YPd5Sb (P4/mmm)

The starting structure is a calculated one from the Alexandria database (agm005802198).

The geometry is from PBEsol (our DFT code, 420 eV cutoff) under symmetry constraints. Values from the hybrid HSE06 (our DFT code), the machine-learned potential SevenNet-0 and r2SCAN (GPAW) follow a separate relaxation.

Computing times, on virtual CPUs of a shared AMD EPYC server
Method | k-points | One run
PBEsol (our DFT code) | 9×9×5 | 37 s on 1 CPU
r2SCAN (GPAW) | 9×9×5 | not given
v2-sregTM (VASP) | 9×9×5 | not given
sX-LDA (VASP) | 8×8×4 | not given
HSE06 (our DFT code) | 7×7×4 | 42 s on 4 CPUs
SevenNet-0 | n/a | under 1 s on 1 CPU
One run is the wall time to compute the 7-atom cell from scratch, at fixed geometry with those k-points, plus any analysis of its bands, orbitals and charges, which differs between methods. sX-LDA (VASP) takes its exact exchange from every second k-point along each axis.

HSE06 tends to make a metal's bands too wide and its moments too large, so a GGA is often nearer to measurement. The density of states is a broadened average over interpolated bands, and can be 20% or more from the value at the Fermi level itself.

Formation energy (eV/atom): PBEsol gives −0.689, HSE06 gives −0.908, SevenNet-0 gives −0.645, r2SCAN gives −0.724
Volume per atom (Å³): PBEsol gives 17.58, HSE06 gives 17.99, SevenNet-0 gives 18.80, r2SCAN gives 18.12
Bulk modulus (GPa): PBEsol gives 145, HSE06 gives 133, SevenNet-0 gives 131
Density of states at E_F (states/eV per atom): PBEsol gives 0.23, HSE06 gives 0.22, r2SCAN gives 0.25
Shear modulus (GPa): PBEsol gives 50, HSE06 gives 47, SevenNet-0 gives 27
Debye temperature from elasticity (K): PBEsol gives 288, HSE06 gives 281, SevenNet-0 gives 214
Highest phonon at Γ (cm⁻¹): PBEsol gives 216, HSE06 gives 213, SevenNet-0 gives 179

It has no band gap in PBEsol. It has none in sX-LDA or HSE06 either.

At 0 K, PBEsol finds no imaginary vibration at the zone centre.

Tetragonal, P4/mmm (No. 123), with a = 4.111 Å, c = 7.283 Å
Y 1a (0, 0, 0)
Pd 1c (1/2, 1/2, 0), 4i (0, 1/2, 0.275)
Sb 1d (1/2, 1/2, 1/2)